Relaxed structures: CsLaGe2O6

In CsLaGe2O6, every Ge atom was replaced by Si, Ti or Pb. Each began in the structure of CsLaGe2O6, and the atoms and the lattice relaxed within its symmetry.

CsLaGe2O6 (P4/mmm), relaxed in r2SCAN+D3(BJ) (VASP):
{"group": "P4/mmm", "cell": {"a": 3.923, "c": 7.704}, "sites": [["Cs", "1d", 0.5, 0.5, 0.5], ["Ge", "2g", 0, 0, 0.2531], ["La", "1c", 0.5, 0.5, 0], ["O", "1a", 0, 0, 0], ["O", "1b", 0, 0, 0.5], ["O", "4i", 0, 0.5, 0.2189]]}

CsLaPb2O6 (P4/mmm), unstable to distortion according to a learned potential, relaxed in r2SCAN+D3(BJ) (VASP):
{"group": "P4/mmm", "cell": {"a": 4.246, "c": 8.597}, "sites": [["Cs", "1d", 0.5, 0.5, 0.5], ["La", "1c", 0.5, 0.5, 0], ["O", "1a", 0, 0, 0], ["O", "1b", 0, 0, 0.5], ["O", "4i", 0, 0.5, 0.1993], ["Pb", "2g", 0, 0, 0.2501]]}

CsLaSi2O6 (P4/mmm), held on the lattice of CsLaGe2O6, relaxed in r2SCAN (VASP):
{"group": "P4/mmm", "cell": {"a": 3.937, "c": 7.726}, "sites": [["Cs", "1d", 0.5, 0.5, 0.5], ["La", "1c", 0.5, 0.5, 0], ["O", "1a", 0, 0, 0], ["O", "1b", 0, 0, 0.5], ["O", "4i", 0, 0.5, 0.2216], ["Si", "2g", 0, 0, 0.2528]]}

CsLaSi2O6 (P4/mmm), held on the lattice of CsLaGe2O6, relaxed in PBEsol (VASP):
{"group": "P4/mmm", "cell": {"a": 3.924, "c": 7.719}, "sites": [["Cs", "1d", 0.5, 0.5, 0.5], ["La", "1c", 0.5, 0.5, 0], ["O", "1a", 0, 0, 0], ["O", "1b", 0, 0, 0.5], ["O", "4i", 0, 0.5, 0.2208], ["Si", "2g", 0, 0, 0.2529]]}
